Computed properties of KGaO2 (Pna21)

This crystal was modelled from AgAlO2 (Pna21) by replacing Ag by K, then replacing Al by Ga.

Method
We optimised the atoms and lattice with plane-wave r2SCAN in our DFT code, keeping the symmetry. For comparison we relaxed it with the hybrid HSE06 (our DFT code) and PBEsol (our DFT code).

Computing times, on virtual CPUs of a shared AMD EPYC server
Method | k-points | One run
r2SCAN (our DFT code) | 4×3×4 | 71 s on 1 CPU
PBEsol (our DFT code) | 4×3×4 | 47 s on 1 CPU
r2SCAN+rVV10 (our DFT code) | 4×3×4 | 41 s on 1 CPU
HSE06 (our DFT code) | 4×3×4 | 2 min on 2 CPUs
HISS (our DFT code) | 3×2×3 | 1.7 min on 1 CPU
One run is the wall time to compute the 16-atom cell from scratch, at fixed geometry with those k-points, plus any analysis of its bands, orbitals and charges, which differs between methods. Semilocal runs correct the energies, forces and stresses of HISS (our DFT code) for a coarse k-mesh, and a single run's time leaves them out.

Structure
data_KGaO2
_symmetry_space_group_name_H-M 'Pna21'
_symmetry_Int_Tables_number 33
_cell_length_a 5.526
_cell_length_b 8.072
_cell_length_c 5.488
_cell_angle_alpha 90
_cell_angle_beta 90
_cell_angle_gamma 90
loop_
_atom_site_label
_atom_site_fract_x
_atom_site_fract_y
_atom_site_fract_z
O1 0.0157 0.5663 0.3309
O2 0.1451 0.19 0.4444
Ga1 0.0391 0.6249 0.0052
K1 0.0139 0.1234 0.9843

K has 4 O at 2.65 to 2.77 Å; Ga has 4 O at 1.84 to 1.85 Å.

Properties
Property | Method and value
Band gap (eV) | r2SCAN gives 3.82, HSE06 gives 4.87, PBEsol gives 3.16
Formation energy (eV/atom) | r2SCAN gives −2.036, HSE06 gives −1.901, PBEsol gives −1.885
Volume per atom (Å³) | r2SCAN gives 15.30, HSE06 gives 15.54, PBEsol gives 15.25
Mean static permittivity | PBEsol gives 8.4
Bulk modulus (GPa) | PBEsol gives 65
Harmonic-mean electron mass (m_e) | r2SCAN gives 0.393, PBEsol gives 0.382

In r2SCAN the gap is nearly direct; the valence edge is mainly O p; the conduction edge is mainly K s and O s. TM in the program VASP has no result, as its relaxation didn't settle in 14 steps.

Stability
At 0 K, r2SCAN finds no imaginary vibration at the zone centre.